Relaxed structures: Mo3SnS8

Biaxial strain was applied to Mo3SnS8 in the (010) plane. Positive strain is tensile. Indices refer to the conventional cell of the ordered crystal (Imm2). On the hexagonal axes of the simpler crystal in which Mo and Sn aren't told apart, (010) is of the type {0001}. The atoms and the rest of the lattice relaxed, so that the only stress is the imposed one.

Mo3SnS8 (Imm2), +0.75% biaxial strain in the (010) plane, relaxed in PBE+D3(BJ):
{"group": "Imm2", "cell": {"a": 3.251, "b": 23.741, "c": 5.84}, "sites": [["Mo", "2b", 0, 0.5, 0.331], ["Mo", "4d", 0, 0.2502, 0.666], ["S", "4d", 0, 0.0663, 0.6901], ["S", "4d", 0, 0.1861, 0.3348], ["S", "4d", 0, 0.3136, 0.3339], ["S", "4d", 0, 0.433, 0.6402], ["Sn", "2a", 0, 0, 0.3389]]}

Mo3SnS8 (Imm2), +1.5% biaxial strain in the (010) plane, relaxed in PBE+D3(BJ):
{"group": "Imm2", "cell": {"a": 3.275, "b": 23.655, "c": 5.884}, "sites": [["Mo", "2b", 0, 0.5, 0.3314], ["Mo", "4d", 0, 0.2503, 0.6663], ["S", "4d", 0, 0.0662, 0.6907], ["S", "4d", 0, 0.1861, 0.3351], ["S", "4d", 0, 0.3135, 0.334], ["S", "4d", 0, 0.433, 0.6391], ["Sn", "2a", 0, 0, 0.3381]]}

Mo3SnS8 (Imm2), +2.25% biaxial strain in the (010) plane, relaxed in PBE+D3(BJ):
{"group": "Imm2", "cell": {"a": 3.3, "b": 23.571, "c": 5.927}, "sites": [["Mo", "2b", 0, 0.5, 0.3319], ["Mo", "4d", 0, 0.2503, 0.6666], ["S", "4d", 0, 0.066, 0.6914], ["S", "4d", 0, 0.1862, 0.3354], ["S", "4d", 0, 0.3134, 0.334], ["S", "4d", 0, 0.433, 0.638], ["Sn", "2a", 0, 0, 0.3373]]}

Mo3SnS8 (Imm2), +2.25% biaxial strain in the (010) plane, other dimensions held, relaxed in PBE+D3(BJ):
{"group": "Imm2", "cell": {"a": 3.3, "b": 23.83, "c": 5.927}, "sites": [["Mo", "2b", 0, 0.5, 0.3318], ["Mo", "4d", 0, 0.2503, 0.6667], ["S", "4d", 0, 0.0654, 0.6912], ["S", "4d", 0, 0.1868, 0.3354], ["S", "4d", 0, 0.3128, 0.3342], ["S", "4d", 0, 0.4337, 0.638], ["Sn", "2a", 0, 0, 0.3373]]}
